Crystal record: Fe2ZrO4 (Fd-3m)

Fe2ZrO4 was modelled from Fe2TiO4 (Fd-3m) by replacing Ti by Zr.

How was it computed?
The geometry is from PBE (GPAW, 800 eV cutoff) under symmetry constraints. Values from the machine-learned potential PET-OMat-S follow a separate relaxation.

Computing times, on virtual CPUs of a shared server
Method | k-points | One run
PBE (GPAW) | 7×7×7 | 3.3 min on 8 CPUs
PET-OMat-S | n/a | under 1 s on 1 CPU
One run is the wall time to compute the 14-atom cell from scratch, at fixed geometry with those k-points, plus any analysis of its bands, orbitals and charges, which differs between methods.

The density of states is a broadened average over interpolated bands, and can be 20% or more from the value at the Fermi level itself. PBE often misses the gap of magnetic compounds like this one. Bulk Fe2ZrO4 was computed with parallel spins. At its relaxed geometry under PBE, one antiparallel start ends about 160 meV per magnetic atom higher, and no other order was tried.

What does the calculation predict?
Property | Method and value
Formation energy (eV/atom) | PBE gives −1.846
Spin moment per atom (μB) | PBE gives 1.14
Volume per atom (Å³) | PBE gives 12.02, PET-OMat-S gives 12.55
Bulk modulus (GPa) | PET-OMat-S gives 142
Density of states within 0.4 eV of E_F (states/eV per atom) | PBE gives 0.56

It has no band gap in PBE, and the states at the Fermi level are mainly Fe d.

What is known of its stability?
At 0 K, PET-OMat-S finds no imaginary vibration at the zone centre.

Where are the atoms?
The crystal is cubic (Fd-3m). Its primitive cell in extended XYZ format, in Å:
14
Lattice="0 4.3824 4.3824 4.3824 0 4.3824 4.3824 4.3824 0" pbc="T T T"
O 3.333 3.333 3.333
O 7.623 5.524 5.524
O 5.432 5.432 3.333
O 5.524 7.623 5.524
O 3.333 5.432 5.432
O 7.623 7.623 7.623
O 5.432 3.333 5.432
O 5.524 5.524 7.623
Zr 2.191 2.191 2.191
Zr 0 0 0
Fe 5.478 5.478 5.478
Fe 5.478 3.287 3.287
Fe 3.287 3.287 5.478
Fe 3.287 5.478 3.287